Relaxed structures: Ni3Te2

Films of Ni3Te2 with (010) faces were cut to different thicknesses. Each has the bulk's composition, and bare surfaces. The in-plane lattice was held at the bulk's, and all atoms relaxed.

Ni3Te2 (P21/m), relaxed in PBE:
{"group": "P2_1/m", "cell": {"a": 6.125, "b": 3.82, "c": 7.577, "beta": 91.43}, "sites": [["Ni", "2e", 0.0073, 0.25, 0.1239], ["Ni", "2e", 0.0089, 0.75, 0.3714], ["Ni", "2e", 0.2883, 0.75, 0.6347], ["Te", "2e", 0.2772, 0.25, 0.8794], ["Te", "2e", 0.2874, 0.25, 0.383]]}

The (010) surface of Ni3Te2 (P21/m), 3.8 Å film, relaxed in PBE:
10
Lattice="7.5774 -0.0004 0 -0.1521 6.1232 0 0 0 14.9097" pbc="T T F"
Te 2.746 1.856 5.994
Te 6.542 1.406 6.204
Ni 4.318 6.095 6.544
Ni 1.095 0.418 7.031
Ni 2.818 4.029 7.237
Ni 4.608 2.094 7.673
Ni 6.33 5.705 7.879
Ni 3.108 0.028 8.366
Te 0.883 4.717 8.705
Te 4.679 4.266 8.916

The (010) surface of Ni3Te2 (P21/m), 5.7 Å film, relaxed in PBE:
15
Lattice="7.5774 -0.0004 0 -0.1521 6.1232 0 0 0 16.8194" pbc="T T F"
Te 2.779 1.795 6.198
Te 6.599 1.363 6.302
Ni 4.563 0.056 6.682
Ni 2.61 4.364 6.959
Ni 1.062 0.264 7.116
Ni 3.051 0.512 8.41
Ni 5.24 1.84 8.41
Te 0.611 4.145 8.41
Te 4.589 4.217 8.41
Ni 6.403 5.896 8.41
Ni 1.062 0.264 9.704
Ni 2.61 4.364 9.86
Ni 4.563 0.056 10.137
Te 6.599 1.363 10.517
Te 2.779 1.795 10.622

The (010) surface of Ni3Te2 (P21/m), 7.6 Å film, relaxed in PBE:
20
Lattice="7.5774 -0.0004 0 -0.1521 6.1232 0 0 0 18.7291" pbc="T T F"
Te 2.761 1.788 6.256
Te 6.521 1.603 6.485
Ni 4.566 0.14 6.737
Ni 2.643 4.304 6.886
Ni 0.953 0.299 6.96
Ni 2.867 0.215 8.442
Te 0.673 4.335 8.357
Te 4.609 4.304 8.372
Ni 6.427 6.073 8.493
Ni 4.875 1.815 8.655
Ni 2.55 4.308 10.074
Ni 0.998 0.05 10.236
Ni 4.559 5.908 10.287
Te 2.816 1.818 10.357
Te 6.752 1.787 10.372
Ni 4.782 1.819 11.843
Ni 6.472 5.824 11.769
Ni 2.859 5.982 11.992
Te 0.904 4.519 12.244
Te 4.664 4.334 12.473
